Crystal record: NbSiC2 (P-4m2)

This crystal was modelled from MoSiC2 (R3m; itself made from SiC by substitution) by rearranging the Si and Mo atoms into a pattern of space group Pm, then replacing Mo by V, then replacing V by Nb.

The DFT code relaxed the cell in PBE, with the DFT code's soft PAW datasets, plane waves to 420 eV, Gaussian smearing of 0.1 eV. A copy was also relaxed with the machine-learned potential PET-OMat-S and r2SCAN.

Computing times, on virtual CPUs of a shared Intel Xeon (Granite Rapids) server
Method | k-points | One run
PBE | 11×11×8 | 25 s on 1 CPU
r2SCAN | 11×11×8 | 23 s on 1 CPU
PET-OMat-S | n/a | under 1 s on 1 CPU
One run is the wall time to compute the 4-atom cell from scratch, at fixed geometry with those k-points, plus any analysis of its bands, orbitals and charges, which differs between methods.

The density of states is a broadened average over interpolated bands, and can be 20% or more from the value at the Fermi level itself. PBE: This metal's shear constants change too much with the k-mesh or smearing to give. The formation energy's elemental references include diamond-cubic C. The Fermi velocity is from interpolated bands, which at times puts it 10 to 20% too low.

Formation energy (eV/atom): PBE gives 0.208, PET-OMat-S gives 0.204, r2SCAN gives 0.146
Volume per atom (Å³): PBE gives 12.49, PET-OMat-S gives 12.48, r2SCAN gives 12.38
Bulk modulus (GPa): PBE gives 187, PET-OMat-S gives 184
Density of states at E_F (states/eV per atom): PBE gives 0.66, r2SCAN gives 0.67
Highest phonon at Γ (cm⁻¹): PBE gives 683, PET-OMat-S gives 701
Mean Fermi velocity (10⁵ m/s): PBE gives 3.4, r2SCAN gives 3.5

It has no band gap in PBE, and the states at the Fermi level are mainly Nb d.

At 0 K, PBE finds no imaginary vibration at the zone centre. In PBE it is unstable against its elements.

The crystal is tetragonal (P-4m2). Its primitive cell in POSCAR format:
NbSiC2
1.0
-1.6002 -0.9239 2.6305
-1.6073 2.7839 0
-3.4263 -1.9782 -2.7791
C Si Nb
2 1 1
Direct
0 0 0.9722
0.5 0.5 0.5278
0.5 0 0.75
0 0.5 0.25